Relaxed structures: SrSnS3

In SrSnS3, every Sr atom was replaced by Ca, Ba or Pb. Each began in the structure of SrSnS3, and the atoms and the lattice relaxed within its symmetry.

PbSnS3 (R3m), relaxed in PBE (VASP):
{"group": "R3m", "cell": {"a": 3.794, "c": 33.939}, "sites": [["Pb", "3a", 0, 0, 0.5895], ["S", "3a", 0, 0, 0.0235], ["S", "3a", 0, 0, 0.2112], ["S", "3a", 0, 0, 0.7757], ["Sn", "3a", 0, 0, 0.4002]]}

BaSnS3 (R3m), held on the lattice of SrSnS3, relaxed in PBE (VASP):
{"group": "R3m", "cell": {"a": 4.076, "c": 25.768}, "sites": [["Ba", "3a", 0, 0, 0.5954], ["S", "3a", 0, 0, 0.0139], ["S", "3a", 0, 0, 0.1939], ["S", "3a", 0, 0, 0.7883], ["Sn", "3a", 0, 0, 0.4085]]}
